Relaxed structures from a DFT study of Na on Zn's site in ZnSe (F-43m)

They can include metastable forms and reference structures, such as a clean host or a free molecule. Learned potentials proposed many of the starting structures, and made any amorphous part.

A periodic cell (NaSe27Zn26, charge -1), relaxed in r2SCAN:
54
Lattice="-8.4998 0 8.4998 0 8.4998 8.4998 -8.4998 8.4998 0" pbc="T T T"
Na -8.497 8.487 0.011
Se -4.248 4.25 4.25
Se -7.081 7.079 4.244
Se -9.92 9.918 4.243
Zn -5.669 5.678 5.669
Zn -8.501 8.506 5.654
Zn -11.328 11.336 5.67
Se -7.078 4.246 7.079
Se -9.916 7.079 7.081
Se -4.243 7.079 7.084
Se -12.754 9.918 7.077
Se -7.08 9.915 7.082
Se -9.917 12.756 7.082
Zn -8.501 5.659 8.5
Zn -11.344 8.506 8.497
Zn -5.655 8.506 8.501
Zn -14.161 11.346 8.52
Zn -8.5 11.347 8.498
Zn -11.343 14.162 8.526
Se -9.921 4.244 9.922
Se -12.755 7.08 9.918
Se -7.081 7.08 9.917
Se -9.917 9.915 9.918
Se -4.241 9.916 9.923
Se -12.751 12.745 9.919
Se -7.079 12.753 9.918
Se -15.483 10.025 10.017
Se -10.024 15.48 10.024
Zn -11.328 5.679 11.329
Zn -14.161 8.53 11.338
Zn -8.499 8.505 11.343
Zn -16.976 11.347 11.339
Zn -11.342 11.343 11.34
Zn -5.669 11.334 11.33
Zn -14.163 14.162 11.337
Zn -8.523 14.159 11.342
Zn -11.343 16.978 11.344
Se -9.917 7.08 12.757
Se -12.748 9.916 12.751
Se -7.078 9.917 12.756
Se -15.58 12.745 12.75
Se -9.917 12.743 12.752
Se -12.75 15.574 12.75
Zn -11.338 8.531 14.164
Zn -14.158 11.343 14.158
Zn -8.525 11.342 14.163
Zn -16.974 14.164 14.156
Zn -11.338 14.161 14.16
Zn -14.156 16.979 14.155
Se -10.012 10.016 15.491
Se -15.478 15.484 15.478
Se -12.747 12.744 15.581
Zn -11.338 11.344 16.976
Zn -14.156 14.163 16.972

A periodic cell (NaSe27Zn26, charge +1), relaxed in r2SCAN:
54
Lattice="-8.4998 0 8.4998 0 8.4998 8.4998 -8.4998 8.4998 0" pbc="T T T"
Zn -5.649 2.86 2.853
Zn -5.496 8.239 3.003
Se -4.252 4.327 4.248
Se -7.173 7.103 4.211
Se -9.944 9.958 4.205
Zn -3.046 8.227 5.454
Zn -2.853 2.866 5.645
Zn -5.625 5.81 5.621
Zn -8.55 8.583 5.649
Zn -8.445 14.036 5.612
Zn -5.694 11.319 5.69
Zn -8.359 2.927 5.755
Se -7.044 4.493 7.039
Se -9.957 7.142 7.043
Se -7.091 9.907 7.089
Se -12.794 9.959 7.053
Se -9.923 12.739 7.08
Se -4.214 7.107 7.17
Zn -5.744 2.941 8.352
Zn -11.351 8.584 8.448
Zn -5.608 14.025 8.439
Zn -8.502 5.841 8.498
Zn -5.655 8.584 8.547
Zn -8.502 11.345 8.498
Na -8.488 16.219 8.51
Zn -11.246 2.93 8.648
Zn -11.389 14.037 8.559
Se -16.123 10.178 9.372
Se -12.788 7.104 9.825
Se -9.912 9.908 9.908
Se -4.205 9.953 9.946
Se -12.852 12.624 9.929
Se -7.077 12.734 9.921
Se -9.957 4.494 9.959
Se -7.044 7.14 9.956
Se -10.175 15.295 10.182
Zn -8.642 2.939 11.254
Zn -8.454 8.584 11.345
Zn -11.309 11.319 11.305
Zn -14.161 14.161 11.338
Zn -11.38 5.81 11.374
Zn -8.558 14.024 11.391
Zn -11.374 16.986 11.375
Se -15.569 12.626 12.649
Se -12.765 9.892 12.734
Se -9.831 7.106 12.785
Se -7.056 9.952 12.796
Se -12.748 15.553 12.751
Se -9.932 12.614 12.857
Zn -14.125 16.986 14.124
Zn -11.34 14.156 14.16
Se -15.318 15.294 15.322
Se -12.641 12.611 15.569
Se -9.351 10.161 16.153

A periodic cell (NaSe64Zn63, charge -1), relaxed in r2SCAN:
128
Lattice="-11.333 0 11.333 0 11.333 11.333 -11.333 11.333 0" pbc="T T T"
Zn -5.665 5.667 0.002
Se -4.25 4.251 4.25
Se -7.084 7.084 4.249
Se -9.916 9.914 4.244
Se -12.754 12.752 4.244
Zn -11.336 11.336 5.649
Zn -5.667 0.003 5.666
Zn -11.331 5.666 5.669
Zn -5.667 5.671 5.666
Zn -0.002 5.668 5.665
Zn -8.508 8.511 5.659
Zn -5.666 11.333 5.667
Zn -14.16 14.163 5.66
Se -7.083 4.251 7.083
Se -9.913 7.083 7.082
Se -4.249 7.084 7.084
Se -12.749 9.916 7.08
Se -7.083 9.912 7.083
Se -9.918 12.747 7.081
Se -15.584 12.753 7.082
Se -12.753 15.584 7.082
Zn -5.673 2.83 8.505
Zn -8.507 5.664 8.506
Zn -11.336 8.499 8.496
Zn -5.66 8.51 8.507
Zn -14.17 11.333 8.495
Zn -8.497 11.338 8.497
Zn -11.331 14.172 8.496
Zn -14.159 17.009 8.506
Se -9.913 4.245 9.914
Se -12.748 7.08 9.918
Se -7.082 7.083 9.913
Se -15.585 9.917 9.916
Se -9.916 9.915 9.916
Se -4.244 9.913 9.917
Se -12.75 12.749 9.915
Se -7.08 12.747 9.919
Se -18.422 12.753 9.911
Se -15.584 15.584 9.912
Se -9.917 15.584 9.917
Se -12.752 18.422 9.914
Zn -11.333 5.651 11.333
Zn -5.669 5.667 11.331
Zn -14.169 8.5 11.329
Zn -8.497 8.499 11.336
Zn -17.017 11.337 11.329
Zn -11.333 11.336 11.332
Zn -5.649 11.336 11.336
Zn -14.17 14.172 11.334
Zn -8.497 14.171 11.331
Zn -11.334 17.017 11.332
Na -11.336 22.657 11.337
Zn -19.818 14.184 11.36
Zn -14.185 19.817 11.362
Se -9.917 7.08 12.749
Se -18.421 9.914 12.75
Se -12.75 9.915 12.75
Se -15.585 12.748 12.747
Se -12.748 15.584 12.748
Se -12.753 4.245 12.754
Se -15.583 7.083 12.753
Se -7.08 9.916 12.75
Se -9.915 12.749 12.75
Se -4.244 12.752 12.755
Se -18.394 15.604 12.754
Se -7.082 15.583 12.754
Se -15.608 18.389 12.755
Se -9.914 18.421 12.751
Se -21.136 12.865 12.863
Se -12.87 21.129 12.871
Zn -14.16 5.665 14.16
Zn -17.007 8.511 14.158
Zn -11.33 8.499 14.169
Zn -14.169 11.338 14.168
Zn -8.496 11.333 14.17
Zn -19.818 11.363 14.181
Zn -22.639 14.184 14.181
Zn -17.004 14.17 14.168
Zn -11.335 14.172 14.169
Zn -5.661 14.163 14.16
Zn -19.831 16.997 14.168
Zn -14.17 17.003 14.17
Zn -8.507 17.008 14.158
Zn -16.997 19.83 14.169
Zn -11.361 19.816 14.184
Zn -14.184 22.639 14.185
Se -12.753 7.083 15.584
Se -15.583 9.912 15.583
Se -9.916 9.916 15.586
Se -12.747 12.747 15.586
Se -18.393 12.753 15.606
Se -7.082 12.753 15.584
Se -21.245 15.604 15.606
Se -15.583 15.58 15.584
Se -9.912 15.583 15.584
Se -18.416 18.413 15.584
Se -12.754 18.389 15.608
Se -15.607 21.242 15.608
Zn -14.159 8.511 17.006
Zn -11.331 11.336 17.017
Zn -19.83 14.17 16.995
Zn -14.169 14.17 17.004
Zn -8.506 14.163 17.005
Zn -17 17 16.999
Zn -19.83 19.831 17.002
Zn -14.169 19.83 16.997
Se -12.75 9.914 18.422
Se -15.605 12.753 18.395
Se -9.912 12.752 18.422
Se -18.415 15.58 18.417
Se -12.753 15.603 18.395
Se -21.244 18.39 18.392
Se -15.582 18.413 18.417
Se -18.392 21.243 18.392
Zn -14.181 11.363 19.819
Zn -16.995 14.17 19.831
Zn -11.36 14.182 19.819
Zn -19.829 17.004 19.829
Zn -14.168 16.996 19.831
Zn -22.637 19.818 19.815
Zn -17.002 19.83 19.829
Zn -19.816 22.639 19.815
Se -12.862 12.864 21.137
Se -21.132 21.133 21.132
Se -15.604 15.604 21.246
Se -18.391 18.39 21.245
Zn -14.181 14.183 22.64
Zn -19.815 19.818 22.637

A periodic cell (NaSe27Zn26, charge +1), relaxed in HSE06:
54
Lattice="-8.4998 0 8.4998 0 8.4998 8.4998 -8.4998 8.4998 0" pbc="T T T"
Zn -5.647 2.868 2.853
Zn -5.497 8.236 3.003
Se -4.251 4.333 4.249
Se -7.183 7.1 4.219
Se -9.947 9.962 4.211
Zn -3.046 8.226 5.455
Zn -2.854 2.873 5.645
Zn -5.631 5.805 5.627
Zn -8.443 14.031 5.606
Zn -8.552 8.585 5.653
Zn -5.698 11.321 5.696
Zn -8.355 2.921 5.754
Se -7.054 4.488 7.047
Se -9.957 7.141 7.043
Se -7.096 9.911 7.093
Se -12.789 9.961 7.05
Se -9.921 12.743 7.078
Se -4.221 7.103 7.176
Se -9.329 1.666 7.677
Zn -5.741 2.939 8.346
Zn -11.346 8.586 8.447
Zn -5.604 14.018 8.436
Zn -8.501 5.844 8.499
Zn -5.657 8.586 8.546
Zn -8.502 11.35 8.497
Na -8.48 16.201 8.519
Zn -11.247 2.923 8.65
Zn -11.393 14.03 8.559
Se -16.143 10.191 9.351
Se -12.781 7.101 9.816
Se -9.951 4.487 9.948
Se -9.905 9.911 9.904
Se -4.211 9.956 9.947
Se -12.856 12.624 9.933
Se -7.078 12.736 9.921
Se -7.044 7.142 9.955
Se -10.182 15.294 10.186
Zn -8.648 2.936 11.257
Zn -8.454 8.584 11.342
Zn -11.304 11.322 11.3
Zn -14.163 14.162 11.338
Zn -11.374 5.806 11.367
Zn -8.562 14.019 11.395
Zn -11.376 16.992 11.377
Se -15.567 12.623 12.646
Se -12.765 9.904 12.734
Se -9.826 7.103 12.779
Se -7.055 9.957 12.788
Se -12.748 15.551 12.751
Se -9.932 12.611 12.861
Zn -14.124 16.992 14.121
Zn -11.338 14.156 14.161
Se -15.313 15.292 15.316
Se -12.636 12.611 15.567

A periodic cell (NaSe27Zn26, charge -1), relaxed in HSE06:
54
Lattice="-8.4998 0 8.4998 0 8.4998 8.4998 -8.4998 8.4998 0" pbc="T T T"
Na -8.497 8.487 0.011
Se -4.248 4.25 4.25
Se -7.081 7.079 4.244
Se -9.92 9.918 4.243
Zn -5.669 5.678 5.669
Zn -8.501 8.506 5.654
Zn -11.328 11.336 5.67
Se -7.078 4.246 7.079
Se -9.916 7.079 7.081
Se -4.243 7.079 7.084
Se -12.754 9.918 7.077
Se -7.08 9.915 7.082
Se -9.917 12.756 7.082
Zn -8.501 5.659 8.5
Zn -11.344 8.506 8.497
Zn -5.655 8.506 8.501
Zn -14.161 11.346 8.52
Zn -8.5 11.347 8.498
Zn -11.343 14.162 8.526
Se -9.921 4.244 9.922
Se -12.755 7.08 9.918
Se -7.081 7.08 9.917
Se -9.917 9.915 9.918
Se -4.241 9.916 9.923
Se -12.751 12.745 9.919
Se -7.079 12.753 9.918
Se -15.483 10.025 10.017
Se -10.024 15.48 10.024
Zn -11.328 5.679 11.329
Zn -14.161 8.53 11.338
Zn -8.499 8.505 11.343
Zn -16.976 11.347 11.339
Zn -11.342 11.343 11.34
Zn -5.669 11.334 11.33
Zn -14.163 14.162 11.337
Zn -8.523 14.159 11.342
Zn -11.343 16.978 11.344
Se -9.917 7.08 12.757
Se -12.748 9.916 12.751
Se -7.078 9.917 12.756
Se -15.58 12.745 12.75
Se -9.917 12.743 12.752
Se -12.75 15.574 12.75
Zn -11.338 8.531 14.164
Zn -14.158 11.343 14.158
Zn -8.525 11.342 14.163
Zn -16.974 14.164 14.156
Zn -11.338 14.161 14.16
Zn -14.156 16.979 14.155
Se -10.012 10.016 15.491
Se -15.478 15.484 15.478
Se -12.747 12.744 15.581
Zn -11.338 11.344 16.976
Zn -14.156 14.163 16.972

A periodic cell (NaSe27Zn26, net moment 1 μB), relaxed in HSE06:
54
Lattice="-8.4998 0 8.4998 0 8.4998 8.4998 -8.4998 8.4998 0" pbc="T T T"
Zn -5.672 2.851 2.83
Zn -2.859 0.047 2.853
Zn -8.506 5.644 2.877
Se -4.25 4.251 4.25
Se -7.081 7.081 4.249
Se -9.913 9.923 4.254
Zn -5.646 0.046 5.642
Zn -2.832 2.849 5.666
Zn -11.325 5.665 5.675
Zn -5.674 5.672 5.668
Zn -8.501 8.503 5.661
Se -7.082 4.241 7.081
Se -9.914 7.081 7.087
Se -4.253 7.077 7.077
Se -12.745 9.924 7.086
Se -7.085 9.914 7.083
Se -9.915 12.757 7.085
Zn -5.689 2.832 8.521
Zn -14.123 5.645 8.495
Zn -2.878 5.647 8.502
Zn -8.501 5.658 8.499
Zn -11.339 8.504 8.5
Zn -5.664 8.503 8.495
Zn -8.502 11.341 8.497
Na -8.495 16.842 8.505
Se -9.92 4.242 9.917
Se -12.748 7.079 9.919
Se -7.086 7.083 9.912
Se -9.916 9.914 9.915
Se -4.261 9.924 9.913
Se -12.765 12.724 9.923
Se -7.087 12.757 9.912
Se -15.524 9.963 9.976
Se -10.09 15.42 10.09
Zn -8.478 2.833 11.31
Zn -11.329 5.673 11.328
Zn -5.679 5.664 11.321
Zn -14.167 8.531 11.33
Zn -8.504 8.503 11.336
Zn -11.342 11.327 11.341
Se -9.921 7.08 12.749
Se -7.087 9.922 12.741
Se -15.575 12.723 12.735
Se -12.751 15.565 12.748
Se -12.747 9.902 12.752
Se -9.925 12.723 12.767
Zn -8.496 5.646 14.12
Zn -11.331 8.53 14.17
Zn -14.158 11.327 14.158
Zn -8.525 11.328 14.187
Se -15.41 15.421 15.409
Se -9.971 9.958 15.527
Se -12.732 12.723 15.576
Zn -11.313 11.327 16.975

A periodic cell (NaSe27Zn26, charge +1), relaxed in DD-RSH-CAM:
54
Lattice="-8.4998 0 8.4998 0 8.4998 8.4998 -8.4998 8.4998 0" pbc="T T T"
Zn -5.648 2.876 2.853
Zn -5.522 8.268 2.977
Se -4.252 4.344 4.248
Se -7.185 7.111 4.21
Se -9.949 9.966 4.211
Zn -3.017 8.262 5.483
Zn -2.854 2.881 5.644
Zn -5.631 5.821 5.625
Zn -8.442 14.029 5.598
Zn -8.551 8.584 5.652
Zn -5.695 11.32 5.692
Zn -8.355 2.909 5.762
Se -7.052 4.492 7.043
Se -9.958 7.143 7.041
Se -12.788 9.966 7.049
Se -7.095 9.912 7.092
Se -9.921 12.752 7.08
Se -4.215 7.115 7.178
Zn -5.748 2.929 8.345
Zn -11.348 8.585 8.447
Zn -5.593 14.016 8.432
Zn -8.501 5.842 8.498
Zn -5.657 8.585 8.547
Zn -8.502 11.351 8.498
Na -8.47 16.167 8.529
Zn -11.239 2.911 8.65
Zn -11.403 14.03 8.561
Se -16.14 10.143 9.354
Se -12.79 7.111 9.813
Se -9.908 9.912 9.905
Se -4.212 9.961 9.949
Se -12.861 12.616 9.934
Se -7.079 12.748 9.919
Se -9.953 4.492 9.95
Se -7.043 7.142 9.957
Se -10.179 15.296 10.184
Zn -8.65 2.927 11.251
Zn -8.453 8.585 11.343
Zn -11.308 11.32 11.304
Zn -14.161 14.162 11.338
Zn -11.376 5.821 11.368
Zn -8.565 14.016 11.405
Zn -11.375 16.994 11.375
Se -15.566 12.617 12.639
Se -12.766 9.9 12.733
Se -9.822 7.114 12.785
Se -7.053 9.961 12.788
Se -12.748 15.552 12.751
Se -9.935 12.602 12.868
Zn -14.125 16.994 14.123
Zn -11.339 14.155 14.16
Se -15.316 15.295 15.318
Se -12.63 12.601 15.564
Se -9.335 10.107 16.169

A periodic cell (NaSe27Zn26, charge -1), relaxed in DD-RSH-CAM:
54
Lattice="-8.4998 0 8.4998 0 8.4998 8.4998 -8.4998 8.4998 0" pbc="T T T"
Se -7.081 7.08 4.243
Se -9.921 9.918 4.246
Se -4.25 4.251 4.251
Zn -5.67 5.679 5.668
Zn -8.501 8.504 5.654
Zn -11.329 11.338 5.67
Se -7.077 4.247 7.078
Se -9.917 7.082 7.083
Se -4.244 7.079 7.082
Se -12.754 9.919 7.077
Se -7.083 9.913 7.085
Se -9.918 12.757 7.082
Zn -8.499 5.66 8.498
Zn -11.346 8.506 8.497
Zn -5.654 8.505 8.501
Zn -14.17 11.336 8.518
Zn -8.499 11.35 8.499
Zn -11.336 14.17 8.523
Na -8.496 16.983 8.508
Se -9.92 4.25 9.922
Se -12.755 7.08 9.917
Se -7.083 7.082 9.918
Se -9.914 9.914 9.914
Se -4.246 9.919 9.924
Se -12.75 12.743 9.912
Se -7.079 12.757 9.918
Se -15.505 9.998 9.993
Se -10 15.498 10.003
Zn -11.331 5.68 11.33
Zn -14.168 8.528 11.33
Zn -8.499 8.506 11.345
Zn -16.98 11.337 11.329
Zn -11.34 11.34 11.339
Zn -5.671 11.338 11.329
Zn -14.162 14.162 11.337
Zn -8.522 14.167 11.336
Zn -11.334 16.981 11.334
Se -15.588 12.746 12.749
Se -9.917 7.08 12.755
Se -12.747 9.909 12.752
Se -7.076 9.919 12.755
Se -9.911 12.741 12.754
Se -12.749 15.584 12.751
Zn -11.328 8.528 14.172
Zn -14.16 11.341 14.159
Zn -8.52 11.333 14.172
Zn -16.976 14.172 14.165
Zn -11.337 14.161 14.161
Zn -14.166 16.982 14.164
Se -9.987 9.992 15.512
Se -15.499 15.503 15.501
Se -12.745 12.743 15.589
Zn -11.328 11.334 16.98
Zn -14.163 14.17 16.974

A periodic cell (NaSe27Zn26, net moment 1 μB), relaxed in DD-RSH-CAM:
54
Lattice="-8.4998 0 8.4998 0 8.4998 8.4998 -8.4998 8.4998 0" pbc="T T T"
Zn -5.671 2.853 2.831
Zn -2.858 0.062 2.853
Zn -8.496 5.643 2.881
Se -4.25 4.252 4.25
Se -7.078 7.085 4.251
Se -9.909 9.927 4.257
Zn -5.646 0.062 5.643
Zn -2.832 2.851 5.666
Zn -11.321 5.663 5.679
Zn -5.674 5.671 5.668
Zn -8.499 8.502 5.663
Se -7.081 4.244 7.08
Se -9.913 7.083 7.089
Se -4.255 7.081 7.075
Se -12.741 9.929 7.09
Se -7.085 9.915 7.083
Se -9.913 12.757 7.086
Zn -5.694 2.827 8.519
Zn -14.12 5.644 8.505
Zn -2.882 5.646 8.492
Zn -8.501 5.657 8.499
Zn -11.337 8.503 8.501
Zn -5.666 8.502 8.494
Zn -8.502 11.337 8.498
Na -8.495 16.837 8.505
Se -9.92 4.244 9.917
Se -12.746 7.083 9.922
Se -7.088 7.085 9.911
Se -9.916 9.915 9.915
Se -4.264 9.929 9.909
Se -12.764 12.724 9.922
Se -7.089 12.757 9.91
Se -15.54 9.945 9.96
Se -10.087 15.425 10.086
Zn -8.48 2.828 11.305
Zn -11.33 5.671 11.328
Zn -5.683 5.663 11.317
Zn -14.17 8.53 11.327
Zn -8.505 8.502 11.334
Zn -11.342 11.324 11.341
Se -9.924 7.083 12.747
Se -7.091 9.927 12.737
Se -15.576 12.724 12.735
Se -12.751 15.564 12.748
Se -12.747 9.899 12.752
Se -9.924 12.723 12.766
Zn -8.506 5.645 14.117
Zn -11.327 8.529 14.174
Zn -14.157 11.324 14.158
Zn -8.523 11.324 14.193
Se -15.413 15.425 15.412
Se -9.955 9.94 15.543
Se -12.733 12.724 15.577
Zn -11.307 11.323 16.977
